Relaxed structures: InGa2BAs4

In InGa2BAs4, a fraction x of the As atoms was replaced by P. Every composition used one cell of 8 atoms with 4 of these sites, and the atoms and the lattice relaxed.

InGa2BAs4 (Cm), relaxed in r2SCAN (our DFT code):
{"group": "Cm", "cell": {"a": 13.092, "b": 3.919, "c": 6.842, "beta": 99.47}, "sites": [["As", "2a", 0.058, 0.5, 0.171], ["As", "2a", 0.0902, 0, 0.7099], ["As", "2a", 0.2998, 0, 0.4667], ["As", "2a", 0.3063, 0.5, 0.9082], ["B", "2a", 0.2505, 0, 0.7497], ["Ga", "2a", 0.2465, 0.5, 0.2484], ["Ga", "2a", 0.4973, 0.5, 0.9858], ["In", "2a", 0.0015, 0.5, 0.5103]]}

InGa2BAs4 (Cm), relaxed in PBEsol (our DFT code):
{"group": "Cm", "cell": {"a": 13.065, "b": 3.9, "c": 6.819, "beta": 99.48}, "sites": [["As", "2a", 0.0579, 0.5, 0.171], ["As", "2a", 0.091, 0, 0.7102], ["As", "2a", 0.2998, 0, 0.4683], ["As", "2a", 0.3056, 0.5, 0.9064], ["B", "2a", 0.251, 0, 0.7508], ["Ga", "2a", 0.2468, 0.5, 0.2481], ["Ga", "2a", 0.4965, 0.5, 0.9846], ["In", "2a", 0.0013, 0.5, 0.5105]]}

InGa2BAs4 (Cm), relaxed in r2SCAN+D3(BJ)-ATM+SOC (our DFT code):
{"group": "Cm", "cell": {"a": 13.048, "b": 3.903, "c": 6.815, "beta": 99.47}, "sites": [["As", "2a", 0.0581, 0.5, 0.171], ["As", "2a", 0.0902, 0, 0.7099], ["As", "2a", 0.2997, 0, 0.4666], ["As", "2a", 0.3063, 0.5, 0.9084], ["B", "2a", 0.2506, 0, 0.75], ["Ga", "2a", 0.2467, 0.5, 0.2481], ["Ga", "2a", 0.4972, 0.5, 0.9858], ["In", "2a", 0.0013, 0.5, 0.5102]]}

InGa2BAs4 (Cm), relaxed in MS1 (VASP):
{"group": "Cm", "cell": {"a": 13.136, "b": 3.927, "c": 6.841, "beta": 99.48}, "sites": [["As", "2a", 0.1939, 0, 0.0935], ["As", "2a", 0.2006, 0.5, 0.5327], ["As", "2a", 0.4102, 0.5, 0.2912], ["As", "2a", 0.4415, 0, 0.8283], ["B", "2a", 0.2499, 0.5, 0.2504], ["Ga", "2a", 0.0019, 0, 0.0129], ["Ga", "2a", 0.2526, 0, 0.7511], ["In", "2a", 0.4995, 0, 0.49]]}

InGa2BAs4 (Cm), relaxed in HSEsol+SOC (our DFT code):
{"group": "Cm", "cell": {"a": 12.991, "b": 3.877, "c": 6.786, "beta": 99.44}, "sites": [["As", "2a", 0.058, 0.5, 0.1717], ["As", "2a", 0.0903, 0, 0.7096], ["As", "2a", 0.3001, 0, 0.4673], ["As", "2a", 0.3057, 0.5, 0.9071], ["B", "2a", 0.2509, 0, 0.7505], ["Ga", "2a", 0.2467, 0.5, 0.2481], ["Ga", "2a", 0.4969, 0.5, 0.9853], ["In", "2a", 0.0014, 0.5, 0.5104]]}

InGa2BAs3P (Cm), relaxed in PBEsol (our DFT code):
{"group": "Cm", "cell": {"a": 12.971, "b": 3.868, "c": 6.723, "beta": 99.41}, "sites": [["As", "2a", 0.1938, 0, 0.0949], ["As", "2a", 0.4086, 0.5, 0.2946], ["As", "2a", 0.4412, 0, 0.8261], ["B", "2a", 0.2473, 0.5, 0.2586], ["Ga", "2a", 0.0019, 0, 0.0162], ["Ga", "2a", 0.2516, 0, 0.7411], ["In", "2a", 0.0045, 0.5, 0.4891], ["P", "2a", 0.201, 0.5, 0.5293]]}

InGa2BAs3P (Cm), relaxed in MS1 (VASP):
{"group": "Cm", "cell": {"a": 13.037, "b": 3.895, "c": 6.754, "beta": 99.26}, "sites": [["As", "2a", 0.1938, 0, 0.0948], ["As", "2a", 0.4098, 0.5, 0.2951], ["As", "2a", 0.4409, 0, 0.8271], ["B", "2a", 0.2481, 0.5, 0.2607], ["Ga", "2a", 0.0014, 0, 0.0137], ["Ga", "2a", 0.2516, 0, 0.7387], ["In", "2a", 0.0037, 0.5, 0.4903], ["P", "2a", 0.2007, 0.5, 0.5297]]}

InGa2BAs3P (Cm), relaxed in HSE06 (our DFT code):
{"group": "Cm", "cell": {"a": 13.007, "b": 3.878, "c": 6.758, "beta": 99.33}, "sites": [["As", "2a", 0.1937, 0, 0.095], ["As", "2a", 0.4092, 0.5, 0.2945], ["As", "2a", 0.4414, 0, 0.8253], ["B", "2a", 0.2477, 0.5, 0.2595], ["Ga", "2a", 0.0015, 0, 0.0152], ["Ga", "2a", 0.252, 0, 0.7415], ["In", "2a", 0.004, 0.5, 0.4887], ["P", "2a", 0.2006, 0.5, 0.5303]]}

InGa2BAs3P (Cm), relaxed in HSEsol+SOC (our DFT code):
{"group": "Cm", "cell": {"a": 12.903, "b": 3.843, "c": 6.699, "beta": 99.37}, "sites": [["As", "2a", 0.1936, 0, 0.0945], ["As", "2a", 0.4093, 0.5, 0.2944], ["As", "2a", 0.4412, 0, 0.8254], ["B", "2a", 0.2475, 0.5, 0.2584], ["Ga", "2a", 0.0017, 0, 0.0153], ["Ga", "2a", 0.2517, 0, 0.742], ["In", "2a", 0.0042, 0.5, 0.4892], ["P", "2a", 0.2007, 0.5, 0.5307]]}

InGa2BAs2P2 (Cm), relaxed in PBEsol (our DFT code):
{"group": "Cm", "cell": {"a": 12.858, "b": 3.819, "c": 6.659, "beta": 99.51}, "sites": [["As", "2a", 0.1927, 0, 0.0928], ["As", "2a", 0.4087, 0.5, 0.2925], ["B", "2a", 0.2462, 0.5, 0.2581], ["Ga", "2a", 0.2563, 0, 0.7443], ["Ga", "2a", 0.4991, 0.5, 0.0067], ["In", "2a", 0.004, 0.5, 0.4965], ["P", "2a", 0.202, 0.5, 0.5328], ["P", "2a", 0.441, 0, 0.8264]]}

InGa2BAs2P2 (Cm), relaxed in r2SCAN+D3(BJ)-ATM+SOC (our DFT code):
{"group": "Cm", "cell": {"a": 12.851, "b": 3.822, "c": 6.662, "beta": 99.51}, "sites": [["As", "2a", 0.1921, 0, 0.091], ["As", "2a", 0.4095, 0.5, 0.2925], ["B", "2a", 0.2466, 0.5, 0.2585], ["Ga", "2a", 0.2563, 0, 0.7446], ["Ga", "2a", 0.4987, 0.5, 0.0061], ["In", "2a", 0.0039, 0.5, 0.4967], ["P", "2a", 0.202, 0.5, 0.5342], ["P", "2a", 0.4408, 0, 0.8265]]}

InGa2BAs2P2 (Cm), relaxed in MS1 (VASP):
{"group": "Cm", "cell": {"a": 12.926, "b": 3.84, "c": 6.701, "beta": 99.36}, "sites": [["As", "2a", 0.1925, 0, 0.0957], ["As", "2a", 0.4089, 0.5, 0.2889], ["B", "2a", 0.2462, 0.5, 0.2626], ["Ga", "2a", 0.2573, 0, 0.7488], ["Ga", "2a", 0.4992, 0.5, 0.0017], ["In", "2a", 0.0028, 0.5, 0.492], ["P", "2a", 0.2018, 0.5, 0.5365], ["P", "2a", 0.4414, 0, 0.8238]]}

InGa2BAs2P2 (Cm), relaxed in HSE06 (our DFT code):
{"group": "Cm", "cell": {"a": 12.897, "b": 3.833, "c": 6.691, "beta": 99.46}, "sites": [["As", "2a", 0.1928, 0, 0.0928], ["As", "2a", 0.4092, 0.5, 0.2928], ["B", "2a", 0.2465, 0.5, 0.2587], ["Ga", "2a", 0.2564, 0, 0.7443], ["Ga", "2a", 0.4989, 0.5, 0.0065], ["In", "2a", 0.0035, 0.5, 0.496], ["P", "2a", 0.2016, 0.5, 0.5332], ["P", "2a", 0.4412, 0, 0.8257]]}

InGa2BAs2P2 (Cm), relaxed in HSEsol+SOC (our DFT code):
{"group": "Cm", "cell": {"a": 12.797, "b": 3.8, "c": 6.635, "beta": 99.48}, "sites": [["As", "2a", 0.1927, 0, 0.0923], ["As", "2a", 0.4093, 0.5, 0.2928], ["B", "2a", 0.2464, 0.5, 0.2577], ["Ga", "2a", 0.2562, 0, 0.7447], ["Ga", "2a", 0.4991, 0.5, 0.0067], ["In", "2a", 0.0037, 0.5, 0.4964], ["P", "2a", 0.2016, 0.5, 0.5336], ["P", "2a", 0.441, 0, 0.8259]]}

InGa2BAsP3 (Cm), relaxed in PBEsol (our DFT code):
{"group": "Cm", "cell": {"a": 12.749, "b": 3.767, "c": 6.595, "beta": 99.54}, "sites": [["As", "2a", 0.4075, 0.5, 0.2879], ["B", "2a", 0.2436, 0.5, 0.2492], ["Ga", "2a", 0.0052, 0, 0.0093], ["Ga", "2a", 0.2551, 0, 0.7515], ["In", "2a", 0.0026, 0.5, 0.4972], ["P", "2a", 0.193, 0, 0.093], ["P", "2a", 0.2014, 0.5, 0.5319], ["P", "2a", 0.4416, 0, 0.83]]}

InGa2BAsP3 (Cm), relaxed in MS1 (VASP):
{"group": "Cm", "cell": {"a": 12.807, "b": 3.781, "c": 6.648, "beta": 99.48}, "sites": [["As", "2a", 0.408, 0.5, 0.2884], ["B", "2a", 0.2434, 0.5, 0.2499], ["Ga", "2a", 0.0052, 0, 0.0102], ["Ga", "2a", 0.2561, 0, 0.7499], ["In", "2a", 0.0015, 0.5, 0.4974], ["P", "2a", 0.1927, 0, 0.0918], ["P", "2a", 0.2009, 0.5, 0.5314], ["P", "2a", 0.4422, 0, 0.831]]}

InGa2BAsP3 (Cm), relaxed in HSE06 (our DFT code):
{"group": "Cm", "cell": {"a": 12.787, "b": 3.782, "c": 6.63, "beta": 99.49}, "sites": [["As", "2a", 0.408, 0.5, 0.2886], ["B", "2a", 0.2441, 0.5, 0.2504], ["Ga", "2a", 0.0047, 0, 0.009], ["Ga", "2a", 0.2553, 0, 0.7512], ["In", "2a", 0.0021, 0.5, 0.4967], ["P", "2a", 0.193, 0, 0.0927], ["P", "2a", 0.201, 0.5, 0.5324], ["P", "2a", 0.4418, 0, 0.8291]]}

InGa2BAsP3 (Cm), relaxed in HSEsol+SOC (our DFT code):
{"group": "Cm", "cell": {"a": 12.693, "b": 3.751, "c": 6.577, "beta": 99.51}, "sites": [["As", "2a", 0.4082, 0.5, 0.2886], ["B", "2a", 0.2439, 0.5, 0.2495], ["Ga", "2a", 0.0048, 0, 0.0091], ["Ga", "2a", 0.2551, 0, 0.7515], ["In", "2a", 0.0024, 0.5, 0.497], ["P", "2a", 0.1929, 0, 0.0923], ["P", "2a", 0.2011, 0.5, 0.5328], ["P", "2a", 0.4416, 0, 0.8291]]}

InGa2BP4 (Cm), relaxed in r2SCAN (our DFT code):
{"group": "Cm", "cell": {"a": 12.581, "b": 3.76, "c": 6.574, "beta": 99.37}, "sites": [["B", "2a", 0.2504, 0, 0.7494], ["Ga", "2a", 0.2463, 0.5, 0.2485], ["Ga", "2a", 0.497, 0.5, 0.985], ["In", "2a", 0.0014, 0.5, 0.5107], ["P", "2a", 0.058, 0.5, 0.1699], ["P", "2a", 0.092, 0, 0.7113], ["P", "2a", 0.299, 0, 0.4686], ["P", "2a", 0.306, 0.5, 0.9067]]}

InGa2BP4 (Cm), relaxed in PBEsol (our DFT code):
{"group": "Cm", "cell": {"a": 12.542, "b": 3.738, "c": 6.544, "beta": 99.37}, "sites": [["B", "2a", 0.251, 0, 0.7507], ["Ga", "2a", 0.2466, 0.5, 0.2483], ["Ga", "2a", 0.4963, 0.5, 0.9837], ["In", "2a", 0.0012, 0.5, 0.5109], ["P", "2a", 0.0579, 0.5, 0.1699], ["P", "2a", 0.0927, 0, 0.7115], ["P", "2a", 0.299, 0, 0.4701], ["P", "2a", 0.3053, 0.5, 0.905]]}

InGa2BP4 (Cm), relaxed in r2SCAN+D3(BJ)-ATM+SOC (our DFT code):
{"group": "Cm", "cell": {"a": 12.542, "b": 3.745, "c": 6.55, "beta": 99.37}, "sites": [["B", "2a", 0.2505, 0, 0.7498], ["Ga", "2a", 0.2464, 0.5, 0.2482], ["Ga", "2a", 0.4969, 0.5, 0.9848], ["In", "2a", 0.0012, 0.5, 0.5106], ["P", "2a", 0.0581, 0.5, 0.17], ["P", "2a", 0.092, 0, 0.7113], ["P", "2a", 0.2989, 0, 0.4685], ["P", "2a", 0.306, 0.5, 0.9068]]}

InGa2BP4 (Cm), relaxed in MS1 (VASP):
{"group": "Cm", "cell": {"a": 12.593, "b": 3.757, "c": 6.594, "beta": 99.26}, "sites": [["B", "2a", 0.2508, 0, 0.7494], ["Ga", "2a", 0.2454, 0.5, 0.2499], ["Ga", "2a", 0.4971, 0.5, 0.9842], ["In", "2a", 0.0018, 0.5, 0.5104], ["P", "2a", 0.0575, 0.5, 0.1691], ["P", "2a", 0.0924, 0, 0.7111], ["P", "2a", 0.2992, 0, 0.4698], ["P", "2a", 0.3059, 0.5, 0.9062]]}

InGa2BP4 (Cm), relaxed in HSE06 (our DFT code):
{"group": "Cm", "cell": {"a": 12.583, "b": 3.754, "c": 6.578, "beta": 99.33}, "sites": [["B", "2a", 0.2507, 0, 0.7495], ["Ga", "2a", 0.2463, 0.5, 0.2485], ["Ga", "2a", 0.4967, 0.5, 0.9844], ["In", "2a", 0.0016, 0.5, 0.5111], ["P", "2a", 0.0578, 0.5, 0.1707], ["P", "2a", 0.0922, 0, 0.7109], ["P", "2a", 0.2994, 0, 0.4696], ["P", "2a", 0.3053, 0.5, 0.9053]]}

InGa2BP4 (Cm), relaxed in HSEsol+SOC (our DFT code):
{"group": "Cm", "cell": {"a": 12.495, "b": 3.724, "c": 6.527, "beta": 99.36}, "sites": [["B", "2a", 0.2509, 0, 0.7504], ["Ga", "2a", 0.2466, 0.5, 0.2482], ["Ga", "2a", 0.4965, 0.5, 0.9843], ["In", "2a", 0.0013, 0.5, 0.5107], ["P", "2a", 0.0579, 0.5, 0.1706], ["P", "2a", 0.0921, 0, 0.7109], ["P", "2a", 0.2993, 0, 0.4693], ["P", "2a", 0.3053, 0.5, 0.9056]]}
